Relaxed structures: Tl3WO3F3

In Tl3WO3F3, a fraction x of the Tl atoms was replaced by In. Every composition used one cell of 10 atoms with 3 of these sites, and the atoms and the lattice relaxed.

Tl3WO3F3 (R3), relaxed in r2SCAN (VASP):
{"group": "R3", "cell": {"a": 6.502, "c": 15.101}, "sites": [["F", "9b", 0.1296, 0.7085, 0.3181], ["O", "9b", 0.0603, 0.4568, 0.4673], ["Tl", "3a", 0, 0, 0.0005], ["Tl", "3a", 0, 0, 0.2394], ["Tl", "3a", 0, 0, 0.4946], ["W", "3a", 0, 0, 0.7488]]}

Tl3WO3F3 (R3), relaxed in LDA (Quantum ESPRESSO):
{"group": "R3", "cell": {"a": 6.395, "c": 14.283}, "sites": [["F", "9b", 0.1222, 0.6967, 0.3151], ["O", "9b", 0.0552, 0.2744, 0.8045], ["Tl", "3a", 0, 0, 0.0009], ["Tl", "3a", 0, 0, 0.2418], ["Tl", "3a", 0, 0, 0.4885], ["W", "3a", 0, 0, 0.7497]]}

Tl2InWO3F3 (R3), relaxed in PBEsol (VASP):
{"group": "R3", "cell": {"a": 6.204, "c": 16.69}, "sites": [["F", "9b", 0.063, 0.8003, 0.3444], ["In", "3a", 0, 0, 0.9765], ["O", "9b", 0.1198, 0.3736, 0.8783], ["Tl", "3a", 0, 0, 0.4945], ["Tl", "3a", 0, 0, 0.7633], ["W", "3a", 0, 0, 0.2579]]}

Tl2InWO3F3 (R3), relaxed in LDA (Quantum ESPRESSO):
{"group": "R3", "cell": {"a": 6.089, "c": 16.331}, "sites": [["F", "9b", 0.0602, 0.798, 0.345], ["In", "3a", 0, 0, 0.9777], ["O", "9b", 0.1157, 0.3677, 0.8779], ["Tl", "3a", 0, 0, 0.4939], ["Tl", "3a", 0, 0, 0.7628], ["W", "3a", 0, 0, 0.2574]]}

Tl2InWO3F3 (R3), relaxed in HSE06 (VASP):
{"group": "R3", "cell": {"a": 6.299, "c": 17.13}, "sites": [["F", "9b", 0.0702, 0.5875, 0.0102], ["In", "3a", 0, 0, 0.9748], ["O", "9b", 0.1354, 0.3776, 0.8807], ["Tl", "3a", 0, 0, 0.4936], ["Tl", "3a", 0, 0, 0.7606], ["W", "3a", 0, 0, 0.2588]]}

TlIn2WO3F3 (R3), unstable to distortion according to a learned potential, relaxed in PBEsol (VASP):
{"group": "R3", "cell": {"a": 6.585, "c": 13.853}, "sites": [["F", "9b", 0.1135, 0.6757, 0.3109], ["In", "3a", 0, 0, 0.4892], ["In", "3a", 0, 0, 0.9971], ["O", "9b", 0.0275, 0.2555, 0.8095], ["Tl", "3a", 0, 0, 0.2411], ["W", "3a", 0, 0, 0.7508]]}

TlIn2WO3F3 (R3), unstable to distortion according to a learned potential, relaxed in HSE06 (VASP):
{"group": "R3", "cell": {"a": 6.722, "c": 14.243}, "sites": [["F", "9b", 0.1228, 0.6834, 0.3125], ["In", "3a", 0, 0, 0.4959], ["In", "3a", 0, 0, 0.9928], ["O", "9b", 0.0362, 0.2513, 0.8073], ["Tl", "3a", 0, 0, 0.2409], ["W", "3a", 0, 0, 0.7507]]}

In3WO3F3 (R3), unstable to distortion according to a learned potential, relaxed in PBEsol (VASP):
{"group": "R3", "cell": {"a": 6.515, "c": 13.857}, "sites": [["F", "9b", 0.1159, 0.6848, 0.3111], ["In", "3a", 0, 0, 0.0034], ["In", "3a", 0, 0, 0.2408], ["In", "3a", 0, 0, 0.4863], ["O", "9b", 0.0357, 0.2626, 0.8084], ["W", "3a", 0, 0, 0.7505]]}

In3WO3F3 (R3), unstable to distortion according to a learned potential, relaxed in LDA (Quantum ESPRESSO):
{"group": "R3", "cell": {"a": 6.404, "c": 13.493}, "sites": [["F", "9b", 0.1132, 0.6812, 0.3093], ["In", "3a", 0, 0, 0.0056], ["In", "3a", 0, 0, 0.2426], ["In", "3a", 0, 0, 0.4847], ["O", "9b", 0.0322, 0.265, 0.8094], ["W", "3a", 0, 0, 0.7506]]}
